Computed properties of SrRh3Ga2 (P6/mmm)

SrRh3Ga2 was built from SrIr3Ga2 (P6/mmm) by replacing Ir by Rh.

Our DFT code relaxed the cell in PBEsol, with our DFT code's soft PAW datasets, plane waves to 420 eV, Gaussian smearing of 0.1 eV. A copy was also relaxed with the hybrid HSE06 (our DFT code), the machine-learned potential PET-OMat-S and r2SCAN (our DFT code).

Computing times, on virtual CPUs of a shared AMD EPYC server
Method | k-points | One run
PBEsol (our DFT code) | 8×8×9 | 33 s on 1 CPU
r2SCAN (our DFT code) | 8×8×9 | 26 s on 1 CPU
SCAN+rVV10 (VASP) | 8×8×9 | not given
HSE06 (our DFT code) | 7×7×7 | 34 s on 4 CPUs
PET-OMat-S | n/a | under 1 s on 1 CPU
PBEsol+DMFT (w2dynamics) | 14×10×10 | not given
One run is the wall time to compute the 6-atom cell from scratch, at fixed geometry with those k-points, plus any analysis of its bands, orbitals and charges, which differs between methods. DMFT's k-points and times are for primitive cells, which can have fewer atoms, and one run covers its bands and all the iterations of its loop.

HSE06 tends to make a metal's bands too wide and its moments too large, so a GGA is often nearer to measurement. The density of states is a broadened average over interpolated bands, and can be 20% or more from the value at the Fermi level itself.

Property | PBEsol | HSE06 | PET-OMat-S | r2SCAN
Formation energy (eV/atom) | −0.626 | −0.803 | −0.620 | −0.696
Volume per atom (Å³) | 17.32 | 17.73 | 18.14 | 17.67
Bulk modulus (GPa) | 137 | n/a | 117 | 134
Density of states at E_F (states/eV per atom) | 0.55 | 0.35 | n/a | 0.51
Shear modulus (GPa) | 67 | n/a | 58 | 66
Debye temperature from elasticity (K) | 360 | n/a | 337 | 358
Highest phonon at Γ (cm⁻¹) | 281 | 277 | 263 | 274

It has no band gap in PBEsol, and the states at the Fermi level are mainly Rh d. It has none in HSE06 either. With 10×10×13 k-points in place of 8×8×9, PBEsol gives a density of states at E_F of 0.49 states/eV per atom. Dynamical mean-field theory (PBEsol+DMFT in w2dynamics; U = 4.5 eV and J = 0.67 eV on Rh d) describes the paramagnet at 600 K. Such results depend on U and J. The paramagnet is a Fermi liquid. It has a mass enhancement of 1.1 and no large unscreened d moment.

At 0 K, PBEsol finds no imaginary vibration at the zone centre.

Hexagonal, P6/mmm (No. 191), with a = 5.620 Å, c = 3.800 Å
Ga 2c (1/3, 2/3, 0)
Sr 1a (0, 0, 0)
Rh 3g (0, 1/2, 1/2)